Relaxed structures: CdV2O6

Films of CdV2O6 with (010) faces were cut to different thicknesses. Each has the bulk's composition, and bare surfaces. The in-plane lattice was held at the bulk's, and all atoms relaxed.

CdV2O6 (C2/m), relaxed in r2SCAN (VASP):
{"group": "C2/m", "cell": {"a": 9.883, "b": 3.601, "c": 7.082, "beta": 103.2}, "sites": [["Cd", "2a", 0, 0, 0], ["O", "4i", 0.0807, 0, 0.7295], ["O", "4i", 0.1413, 0.5, 0.1218], ["O", "4i", 0.2494, 0.5, 0.6026], ["V", "4i", 0.2324, 0, 0.6726]]}

The (010) surface of CdV2O6 (C2/m), 3.6 Å film, relaxed in r2SCAN (VASP):
18
Lattice="7.0787 -0.0705 0 -2.1522 9.6485 0 0 0 14.7892" pbc="T T F"
O 0.71 2.007 6.211
O 4.217 7.571 6.211
Cd 0 0 6.418
O 3.372 3.111 6.486
O 1.555 6.467 6.486
O 5.022 0.735 6.737
O -0.095 8.843 6.737
V 1.755 2.789 7.247
V 3.172 6.789 7.247
V 4.248 1.965 7.542
V 0.679 7.613 7.542
O 0.981 4.019 8.052
O 3.946 5.559 8.052
O 2.631 1.642 8.303
O 2.296 7.936 8.303
Cd -1.076 4.824 8.372
O 5.293 2.747 8.578
O -0.366 6.831 8.578

The (010) surface of CdV2O6 (C2/m), 3.6 Å film, relaxed in PBEsol (VASP):
18
Lattice="7.1163 0.0002 0 -2.0653 9.8452 0 0 0 14.7892" pbc="T T F"
O 0.937 1.841 5.993
O 4.114 8.004 5.993
Cd 0 0 6.508
O 3.47 3.163 6.487
O 1.581 6.683 6.487
O 5.213 0.938 7.079
V 1.804 2.768 7.071
V 3.247 7.077 7.071
O -0.162 8.907 7.079
V 4.28 2.155 7.718
O 0.87 3.985 7.71
O 4.181 5.861 7.71
V 0.771 7.691 7.718
O 2.613 1.76 8.302
Cd -1.033 4.923 8.281
O 2.438 8.085 8.302
O 5.146 3.082 8.796
O -0.095 6.764 8.796

The (010) surface of CdV2O6 (C2/m), 5.4 Å film, relaxed in r2SCAN (VASP):
27
Lattice="7.0787 -0.0705 0 -2.1522 9.6485 0 0 0 16.5782" pbc="T T F"
O 0.745 3.993 5.647
O 4.182 5.585 5.647
Cd -1.076 4.824 6.508
O 0.549 1.498 6.713
V 1.426 2.882 6.711
V 3.5 6.696 6.711
O 4.377 8.08 6.713
O 3.192 2.503 6.809
O 1.734 7.075 6.809
Cd 0 0 8.289
O 4.916 0.815 8.289
V 4.166 2.267 8.289
O 5.359 3.488 8.289
O 1.14 3.642 8.289
O 3.786 5.936 8.289
O -0.432 6.09 8.289
V 0.76 7.311 8.289
O 0.01 8.763 8.289
O 3.192 2.503 9.769
O 1.734 7.075 9.769
O 0.549 1.498 9.865
V 1.426 2.882 9.867
V 3.5 6.696 9.867
O 4.377 8.08 9.865
Cd -1.076 4.824 10.07
O 0.745 3.993 10.932
O 4.182 5.585 10.932

The (010) surface of CdV2O6 (C2/m), 5.4 Å film, relaxed in PBEsol (VASP):
27
Lattice="7.1163 0.0002 0 -2.0653 9.8452 0 0 0 16.5782" pbc="T T F"
O 0.698 3.975 5.65
O 4.353 5.87 5.65
Cd -1.033 4.923 6.524
O 0.627 1.458 6.722
V 1.422 2.892 6.718
V 3.629 6.953 6.718
O 4.424 8.387 6.722
O 3.205 2.623 6.812
O 1.846 7.222 6.812
Cd 0 0 8.289
O 5.007 1.033 8.289
V 4.19 2.447 8.289
O 1.078 3.621 8.289
O 5.329 3.722 8.289
O -0.278 6.124 8.289
O 3.973 6.224 8.289
V 0.861 7.398 8.289
O 0.044 8.812 8.289
O 3.205 2.623 9.766
O 1.846 7.222 9.766
O 0.627 1.458 9.856
V 1.422 2.892 9.86
V 3.629 6.953 9.86
O 4.424 8.387 9.856
Cd -1.033 4.923 10.054
O 0.698 3.975 10.929
O 4.353 5.87 10.929

The (010) surface of CdV2O6 (C2/m), 7.2 Å film, relaxed in r2SCAN (VASP):
36
Lattice="7.0787 -0.0705 0 -2.1522 9.6485 0 0 0 18.3672" pbc="T T F"
O 0.916 4.15 6.166
O 4.011 5.428 6.166
O 3.436 2.42 6.385
O 1.491 7.158 6.385
Cd -1.076 4.824 6.538
O 0.731 1.502 6.697
O 4.196 8.076 6.697
V 1.726 2.798 6.782
V 3.2 6.78 6.782
O 5.036 0.822 7.889
O -0.11 8.756 7.889
V 4.187 2.214 8.046
V 0.74 7.364 8.046
Cd 0 0 8.202
O 5.29 3.473 8.282
O -0.363 6.105 8.282
O 2.245 2.924 8.479
O 2.682 6.654 8.479
O 3.758 1.83 9.888
O 1.169 7.748 9.888
O 0.713 1.281 10.085
O 4.214 8.297 10.085
Cd -1.076 4.824 10.165
V 1.816 2.54 10.321
V 3.111 7.038 10.321
O 0.966 3.932 10.478
O 3.96 5.646 10.478
V 4.276 1.956 11.585
V 0.65 7.622 11.585
O 5.272 3.252 11.67
O -0.346 6.326 11.67
Cd 0 0 11.829
O 2.567 2.334 11.982
O 2.36 7.244 11.982
O 5.087 0.603 12.201
O -0.16 8.975 12.201

The (010) surface of CdV2O6 (C2/m), 7.2 Å film, relaxed in PBEsol (VASP):
36
Lattice="7.1163 0.0002 0 -2.0653 9.8452 0 0 0 18.3672" pbc="T T F"
O 0.889 4.163 6.191
O 4.162 5.682 6.191
O 3.496 2.615 6.402
O 1.555 7.23 6.402
Cd -1.033 4.923 6.601
O 0.883 1.485 6.71
O 4.168 8.36 6.71
V 1.771 2.857 6.808
V 3.28 6.988 6.808
O 5.195 1.092 7.848
O -0.144 8.753 7.848
Cd 0 0 8.133
V 4.25 2.413 8.057
V 0.801 7.433 8.057
O 5.27 3.724 8.349
O -0.219 6.121 8.349
O 2.261 3.004 8.506
O 2.79 6.841 8.506
O 3.823 1.918 9.861
O 1.228 7.927 9.861
O 0.814 1.198 10.018
O 4.237 8.647 10.018
Cd -1.033 4.923 10.234
V 1.834 2.51 10.31
V 3.217 7.335 10.31
O 0.889 3.83 10.519
O 4.162 6.015 10.519
V 4.312 2.066 11.559
V 0.739 7.78 11.559
O 5.201 3.438 11.657
O -0.15 6.408 11.657
Cd 0 0 11.766
O 2.588 2.307 11.965
O 2.463 7.538 11.965
O 5.194 0.76 12.176
O -0.143 9.086 12.176
